Computed properties of NaMg2Ta3O10 (P4/mmm)

This crystal was modelled from RbCa2Nb3O10 (P4/mmm) by replacing Rb by Na, then replacing Nb by Ta, then replacing Ca by Mg.

Method
Structure relaxed by PBE in a DFT program. Also run on that structure: the hybrid B3LYP. Relaxed separately: the machine-learned potential SevenNet-l3i5+D3(BJ).

Computing times, on virtual CPUs of a shared Intel Xeon (Granite Rapids) server
Method | k-points | One run
PBE | 6×6×2 | 20 s on 1 CPU
r2SCAN | 6×6×2 | 37 s on 1 CPU
B3LYP | 4×4×1 | 81 s on 1 CPU
SevenNet-l3i5+D3(BJ) | n/a | under 1 s on 1 CPU
One run is the wall time to compute the 16-atom cell from scratch, at fixed geometry with those k-points, plus any analysis of its bands, orbitals and charges, which differs between methods.

A machine-learned potential finds that this structure, once disturbed, distorts and gains at least 185 meV per atom.

Structure
data_NaMg2Ta3O10
_symmetry_space_group_name_H-M 'P4/mmm'
_symmetry_Int_Tables_number 123
_cell_length_a 3.905
_cell_length_b 3.905
_cell_length_c 14.904
_cell_angle_alpha 90
_cell_angle_beta 90
_cell_angle_gamma 90
loop_
_atom_site_label
_atom_site_fract_x
_atom_site_fract_y
_atom_site_fract_z
O1 0 0 0.4012
O2 0 0.5 0.2517
O3 0 0.5 0
O4 0 0 0.1328
Mg1 0.5 0.5 0.1659
Na1 0.5 0.5 0.5
Ta1 0 0 0
Ta2 0 0 0.2802

Na has 8 O at 3.13 Å; Mg has 4 O at 2.33 Å; Ta has 6 O at 1.80 to 2.20 Å.

Properties
Property | Method and value
Band gap (eV) | PBE gives 1.52, B3LYP gives 3.33
Formation energy (eV/atom) | PBE gives −2.482, SevenNet-l3i5+D3(BJ) gives −2.509
Volume per atom (Å³) | PBE gives 14.21, SevenNet-l3i5+D3(BJ) gives 14.02
Harmonic-mean electron mass (m_e) | PBE gives 0.551
Harmonic-mean hole mass (m_e) | PBE gives 1.82
Highest TO phonon at Γ (cm⁻¹) | PBE gives 887, SevenNet-l3i5+D3(BJ) gives 907

In PBE the gap is indirect; the valence edge is mainly O p; the conduction edge is mainly Ta d.

Stability
At 0 K, PBE finds it unstable, with imaginary vibration at the zone centre (down to 176i cm⁻¹).